Relaxed structures: PdSe

Films of PdSe with (11-20) faces were cut to different thicknesses. Each has the bulk's composition, and bare surfaces. The in-plane lattice was held at the bulk's, and all atoms relaxed.

The (11-20) surface of PdSe (R3m), 5.3 Å film, relaxed in r2SCAN (VASP):
6
Lattice="3.4772 0 0 -1.1591 6.1916 0 0 0 16.6169" pbc="T T F"
Se -0.586 4.1 6.436
Pd 1.118 2.34 6.948
Se 2.794 1.003 8.308
Pd 1.217 4.69 8.308
Pd 1.118 2.34 9.669
Se -0.586 4.1 10.181

The (11-20) surface of PdSe (R3m), 5.3 Å film, relaxed in PBEsol (VASP):
6
Lattice="3.4348 0 0 -1.1449 6.1283 0 0 0 16.6169" pbc="T T F"
Se -0.579 4.068 6.454
Pd 1.106 2.308 6.959
Se 2.766 0.986 8.308
Pd 1.189 4.646 8.308
Pd 1.106 2.308 9.658
Se -0.579 4.068 10.162

The (11-20) surface of PdSe (R3m), 10.6 Å film, relaxed in r2SCAN (VASP):
12
Lattice="3.4772 0 0 -1.1591 6.1916 0 0 0 21.9245" pbc="T T F"
Se -0.619 4.068 6.393
Pd 1.091 2.323 6.961
Se 2.798 0.996 8.17
Pd 1.189 4.694 8.284
Pd 1.198 2.326 9.726
Se -0.583 4.168 10.077
Se 1.735 1.072 11.847
Pd 2.357 5.422 12.199
Pd 0.03 1.598 13.64
Se 0.48 4.091 13.754
Pd 2.25 5.419 14.964
Se 1.699 0.972 15.531

The (11-20) surface of PdSe (R3m), 10.6 Å film, relaxed in PBEsol (VASP):
12
Lattice="3.4348 0 0 -1.1449 6.1283 0 0 0 21.9245" pbc="T T F"
Se -0.601 4.046 6.44
Pd 1.09 2.303 6.993
Se 2.777 0.979 8.21
Pd 1.165 4.655 8.31
Pd 1.167 2.284 9.732
Se -0.588 4.118 10.098
Se 1.702 1.054 11.827
Pd 2.312 5.348 12.192
Pd 0.02 1.591 13.614
Se 0.487 4.043 13.714
Pd 2.235 5.367 14.932
Se 1.689 0.982 15.484

The (11-20) surface of PdSe (R3m), 15.9 Å film, relaxed in r2SCAN (VASP):
18
Lattice="3.4772 0 0 -1.1591 6.1916 0 0 0 27.2322" pbc="T T F"
Se -0.654 4.075 6.37
Pd 1.055 2.334 6.924
Se 2.762 0.995 8.131
Pd 1.162 4.699 8.271
Pd 1.169 2.316 9.688
Se -0.604 4.155 10.053
Se 1.749 1.051 11.796
Pd 2.383 5.393 12.218
Pd 0.063 1.595 13.616
Se 0.587 4.093 13.616
Pd 2.383 5.393 15.014
Se 1.749 1.051 15.436
Se -0.604 4.155 17.18
Pd 1.169 2.316 17.545
Pd 1.162 4.699 18.961
Se 2.762 0.995 19.101
Pd 1.055 2.334 20.308
Se -0.654 4.075 20.862

The (11-20) surface of PdSe (R3m), 15.9 Å film, relaxed in PBEsol (VASP):
18
Lattice="3.4348 0 0 -1.1449 6.1283 0 0 0 27.2322" pbc="T T F"
Se -0.629 4.058 6.443
Pd 1.061 2.316 6.983
Se 2.748 0.983 8.198
Pd 1.142 4.663 8.32
Pd 1.142 2.276 9.723
Se -0.607 4.108 10.097
Se 1.722 1.038 11.805
Pd 2.343 5.328 12.228
Pd 0.051 1.579 13.616
Se 0.575 4.035 13.616
Pd 2.343 5.328 15.005
Se 1.722 1.038 15.427
Se -0.607 4.108 17.135
Pd 1.142 2.276 17.509
Pd 1.142 4.663 18.913
Se 2.748 0.983 19.034
Pd 1.061 2.316 20.249
Se -0.629 4.058 20.789

The (11-20) surface of PdSe (R3m), 21.2 Å film, relaxed in r2SCAN (VASP):
24
Lattice="3.4772 0 0 -1.1591 6.1916 0 0 0 32.5399" pbc="T T F"
Se -0.668 4.072 6.344
Pd 1.042 2.332 6.901
Se 2.749 0.995 8.112
Pd 1.15 4.699 8.244
Pd 1.155 2.318 9.667
Se -0.618 4.157 10.027
Se 1.729 1.058 11.775
Pd 2.366 5.396 12.19
Pd 0.045 1.602 13.6
Se 0.572 4.092 13.582
Pd 2.368 5.386 14.978
Se 1.734 1.043 15.411
Se -0.584 4.139 17.129
Pd 1.209 2.29 17.562
Pd 1.204 4.698 18.94
Se 2.89 0.997 18.958
Pd 1.207 2.3 20.349
Se -0.589 4.154 20.764
Se 1.7 1.061 22.513
Pd 2.314 5.414 22.873
Pd -0.009 1.603 24.296
Se 0.43 4.091 24.428
Pd 2.201 5.428 25.639
Se 1.65 0.976 26.196

The (11-20) surface of PdSe (R3m), 21.2 Å film, relaxed in PBEsol (VASP):
24
Lattice="3.4348 0 0 -1.1449 6.1283 0 0 0 32.5399" pbc="T T F"
Se -0.637 4.057 6.441
Pd 1.053 2.315 6.983
Se 2.74 0.984 8.203
Pd 1.133 4.664 8.314
Pd 1.132 2.28 9.723
Se -0.618 4.112 10.095
Se 1.702 1.047 11.809
Pd 2.325 5.331 12.222
Pd 0.033 1.587 13.622
Se 0.56 4.036 13.608
Pd 2.328 5.322 14.996
Se 1.707 1.033 15.427
Se -0.583 4.097 17.113
Pd 1.183 2.258 17.544
Se 2.849 0.972 18.932
Pd 1.178 4.651 18.918
Pd 1.18 2.267 20.318
Se -0.588 4.111 20.731
Se 1.672 1.048 22.445
Pd 2.277 5.344 22.816
Pd -0.012 1.6 24.225
Se 0.45 4.048 24.336
Pd 2.198 5.38 25.557
Se 1.652 0.993 26.099
